Relaxed structures: Ti2Ru5Al3

In Ti2Ru5Al3, one Al atom in 9 (site 1 of 2) was replaced by Fe or Cd. All runs used one cell of 30 atoms, in which the atoms and the lattice relaxed.

Ti2Ru5Al3 (P-1), relaxed in r2SCAN:
{"group": "P-1", "cell": {"a": 3.04, "b": 6.717, "c": 6.723, "alpha": 89.96, "beta": 89.99, "gamma": 89.99}, "sites": [["Al", "1c", 0, 0.5, 0], ["Al", "2i", 0, 0.2974, 0.5979], ["Ru", "1f", 0.5, 0, 0.5], ["Ru", "2i", 0.4999, 0.406, 0.3018], ["Ru", "2i", 0.5, 0.2007, 0.8992], ["Ti", "2i", 0.0001, 0.8946, 0.7977]]}

Ti2Ru5Al3 (P-1), relaxed in PBEsol:
{"group": "P-1", "cell": {"a": 3.029, "b": 6.691, "c": 6.694, "alpha": 89.96, "beta": 90.0, "gamma": 90.0}, "sites": [["Al", "1c", 0, 0.5, 0], ["Al", "2i", 0, 0.2972, 0.5981], ["Ru", "1f", 0.5, 0, 0.5], ["Ru", "2i", 0.4999, 0.4058, 0.3016], ["Ru", "2i", 0.5, 0.2001, 0.8995], ["Ti", "2i", 0.0001, 0.8948, 0.7976]]}

Ti2Ru5Al3 (P-1), relaxed in HSE06:
{"group": "P-1", "cell": {"a": 3.027, "b": 6.689, "c": 6.703, "alpha": 89.95, "beta": 89.98, "gamma": 89.99}, "sites": [["Al", "1c", 0, 0.5, 0], ["Al", "2i", 0, 0.2966, 0.5968], ["Ru", "1f", 0.5, 0, 0.5], ["Ru", "2i", 0.4999, 0.2003, 0.8988], ["Ru", "2i", 0.5, 0.406, 0.3018], ["Ti", "2i", 0, 0.8942, 0.7984]]}

Fe substituting for Al (site 1 of 2) in Ti2Ru5Al3 (P-1), 1 in 9, spin-polarized, relaxed in r2SCAN:
30
Lattice="6.7114 -3.0369 -0.0027 -0.0028 3.0367 6.7214 -6.7116 -6.0743 0.0032" pbc="T T T"
Ru -5.365 -4.552 0.689
Ru 1.344 -4.558 0.68
Ru 1.345 -1.521 0.677
Ti -0.698 -6.071 1.353
Ti -0.702 -3.039 1.365
Ti 6.004 -3.038 1.361
Ru -2.717 -4.566 2.043
Ru 3.995 -4.56 2.019
Ru 4.003 -1.504 2.038
Al 2.001 -6.073 2.709
Al 2.005 -3.035 2.7
Al 1.997 -0.004 2.7
Ru -0.015 -7.576 3.373
Ru -0.02 -4.57 3.367
Ru 0.004 -1.522 3.364
Fe -2.025 -6.074 4.015
Al -2.004 -3.035 4.025
Al -1.999 -0.003 4.018
Ru -3.982 -4.564 4.689
Ru -4.001 -1.515 4.696
Ru 2.733 -1.514 4.685
Ti -6.001 -3.032 5.379
Ti 0.696 -3.041 5.361
Ti 0.705 -0.002 5.361
Ru -1.351 -4.569 6.028
Ru 5.361 -1.507 6.019
Ru -1.352 -1.516 6.053
Al -3.357 -3.042 6.718
Al 3.353 -3.03 6.712
Al 3.351 -0.003 6.715

Fe substituting for Al (site 1 of 2) in Ti2Ru5Al3 (P-1), 1 in 9, spin-polarized, relaxed in PBEsol:
30
Lattice="6.6777 -3.0241 -0.0038 -0.0036 3.0245 6.688 -6.6788 -6.0505 0.0044" pbc="T T T"
Ru -5.344 -4.534 0.688
Ru 1.332 -4.539 0.676
Ru 1.334 -1.515 0.672
Ti -0.696 -6.046 1.345
Ti -0.696 -3.028 1.36
Ti 5.974 -3.025 1.354
Ru -2.699 -4.553 2.037
Ru 3.979 -4.543 2.005
Ru 3.989 -1.491 2.03
Al 1.991 -6.048 2.695
Al 1.996 -3.024 2.687
Al 1.988 -0.002 2.686
Ru 0.005 -1.515 3.347
Ru -0.023 -7.538 3.359
Ru -0.028 -4.559 3.352
Fe -2.016 -6.051 3.99
Al -1.995 -3.023 4.008
Al -1.991 -0.004 3.999
Ru -3.961 -4.551 4.665
Ru -3.987 -1.511 4.676
Ru 2.724 -1.502 4.661
Ti 0.69 -3.029 5.331
Ti 0.7 -0.003 5.334
Ti -5.977 -3.019 5.357
Ru -1.345 -4.558 5.993
Ru -1.344 -1.509 6.027
Ru 5.336 -1.495 5.982
Al -3.341 -3.031 6.685
Al 3.334 -3.017 6.677
Al 3.334 -0.002 6.681

Cd substituting for Al (site 1 of 2) in Ti2Ru5Al3 (P-1), 1 in 9, relaxed in r2SCAN:
30
Lattice="6.7489 -3.0583 -0.0056 -0.0057 3.0582 6.7473 -6.7483 -6.1153 0.0051" pbc="T T T"
Ru -5.393 -4.582 0.684
Ru 1.347 -4.588 0.683
Ru 1.348 -1.533 0.675
Ti -0.702 -6.114 1.358
Ti -0.711 -3.055 1.366
Ti 6.046 -3.065 1.361
Ru 4.012 -4.589 2.031
Ru -2.765 -4.547 2.001
Ru 3.99 -1.567 1.998
Al 2.005 -6.096 2.711
Al 2.013 -3.058 2.703
Al 2.011 -0.02 2.702
Ru 0.038 -4.542 3.368
Ru 0 -1.532 3.372
Ru 0.042 1.487 3.357
Cd -2.002 -6.117 4.028
Al -2.015 -3.035 4.039
Al -2.01 -0.017 4.031
Ru -4.051 -4.552 4.723
Ru 2.695 -1.566 4.723
Ru -4.02 -1.522 4.719
Ti -6.023 -3.054 5.39
Ti 0.7 -3.056 5.39
Ti 0.705 -0.008 5.387
Ru -1.355 -4.546 6.11
Ru -1.358 -1.528 6.077
Ru -1.345 1.489 6.105
Al -3.385 -3.051 6.749
Al 3.36 -3.053 6.741
Al 3.362 -0.011 6.743

Cd substituting for Al (site 1 of 2) in Ti2Ru5Al3 (P-1), 1 in 9, relaxed in PBEsol:
30
Lattice="6.7205 -3.0467 -0.0055 -0.0057 3.0463 6.7163 -6.7198 -6.0917 0.0053" pbc="T T T"
Ru -5.375 -4.565 0.681
Ru 1.338 -4.57 0.679
Ru 1.339 -1.527 0.67
Ti -0.699 -6.089 1.358
Ti 6.023 -3.054 1.357
Ti -0.706 -3.044 1.363
Ru 3.996 -4.571 2.02
Ru -2.75 -4.53 1.99
Ru 3.976 -1.561 1.984
Al 1.997 -6.075 2.698
Al 2.006 -3.044 2.691
Al 2.007 -0.02 2.691
Ru 0.043 1.48 3.342
Ru 0.038 -4.524 3.351
Ru 0 -1.527 3.358
Cd -1.992 -6.094 4.009
Al -2.006 -3.029 4.022
Al -2.001 -0.012 4.014
Ru -4.036 -4.537 4.703
Ru 2.683 -1.558 4.703
Ru -4.005 -1.517 4.697
Ti -6.005 -3.041 5.365
Ti 0.693 -3.045 5.368
Ti 0.699 -0.008 5.363
Ru -1.345 -4.53 6.083
Ru -1.35 -1.522 6.051
Ru -1.335 1.485 6.079
Al -3.372 -3.04 6.716
Al 3.345 -3.04 6.708
Al 3.35 -0.012 6.706

Cd substituting for Al (site 1 of 2) in Ti2Ru5Al3 (P-1), 1 in 9, relaxed in HSE06:
30
Lattice="6.7247 -3.0453 -0.0053 -0.0051 3.0457 6.7238 -6.7245 -6.0902 0.0045" pbc="T T T"
Al -3.366 -6.084 0.003
Al 3.354 -3.055 0.001
Ru -5.377 -4.561 0.683
Ru 1.34 -4.569 0.683
Ru 1.34 -1.526 0.674
Ti -0.701 -6.089 1.345
Ti 6.022 -3.052 1.351
Ti -0.712 -3.042 1.357
Ru 3.998 -4.571 2.022
Ru -2.757 -4.525 1.996
Ru 3.974 -1.564 1.994
Al 1.99 -6.068 2.708
Al 1.998 -3.048 2.699
Al 1.993 -0.019 2.697
Ru 0.04 1.48 3.347
Ru 0.036 -4.522 3.358
Ru 0.001 -1.526 3.359
Cd -1.997 -6.092 4.014
Al -2 -3.018 4.018
Al -1.996 -0.021 4.007
Ru -4.033 -4.529 4.705
Ru 2.688 -1.562 4.706
Ru -4.006 -1.517 4.705
Ti -5.992 -3.042 5.377
Ti 0.703 -3.041 5.374
Ti 0.706 -0.007 5.372
Ru -1.348 -4.524 6.083
Ru -1.346 -1.521 6.054
Ru -1.337 1.478 6.077
Al 3.349 -3.042 6.719
